Crystal record: Ga3Al3N5As (Pmm2)

The starting structure is that of AlN (F-43m), with 1/6 of the N replaced by As and 1/2 of the Al replaced by Ga in one ordered arrangement.

VASP relaxed the cell in r2SCAN, with PBE PAW potentials (N, Al, Ga_d, As), a 520 eV cutoff, Gaussian smearing of 0.1 eV. A copy was also relaxed with PBEsol (VASP) and the machine-learned potential SevenNet-0.

Computing times, on virtual CPUs of a shared Intel Xeon server
Method | k-points | One run
r2SCAN (VASP) | 10×10×2 | 4.4 min on 2 CPUs
PBEsol (VASP) | 10×10×2 | 4.5 min on 1 CPU
MGGAC (VASP) | 10×10×2 | 6.7 min on 1 CPU
MS2 (VASP) | 10×10×2 | 9.5 min on 2 CPUs
SevenNet-0 | n/a | under 1 s on 1 CPU
One run is the wall time to compute the 12-atom cell from scratch, at fixed geometry with those k-points, plus any analysis of its bands, orbitals and charges, which differs between methods.

The density of states is a broadened average over interpolated bands, and can be 20% or more from the value at the Fermi level itself.

The crystal is orthorhombic, Pmm2 (No. 25), with a = 3.274 Å, b = 3.283 Å, c = 13.886 Å. Its sites are N 1b (0, 1/2, 0.9241), 1c (1/2, 0, 0.7791), 1c (1/2, 0, 0.3848), 1b (0, 1/2, 0.2414), 1c (1/2, 0, 0.0827); Al 1d (1/2, 1/2, 0.8525), 1a (0, 0, 0.7064), 1a (0, 0, 0.3132); Ga 1a (0, 0, 0.0044), 1d (1/2, 1/2, 0.4647), 1d (1/2, 1/2, 0.1617); As 1b (0, 1/2, 0.5850).

At 0 K, SevenNet-0 finds no imaginary vibration in a supercell of 48 atoms.

Property | r2SCAN | PBEsol | SevenNet-0
Formation energy (eV/atom) | −0.872 | −0.776 | −0.732
Volume per atom (Å³) | 12.44 | 12.42 | 12.85
Bulk modulus (GPa) | n/a | n/a | 154
Density of states within 0.4 eV of E_F (states/eV per atom) | 0.08 | 0.11 | n/a

It has no band gap in r2SCAN.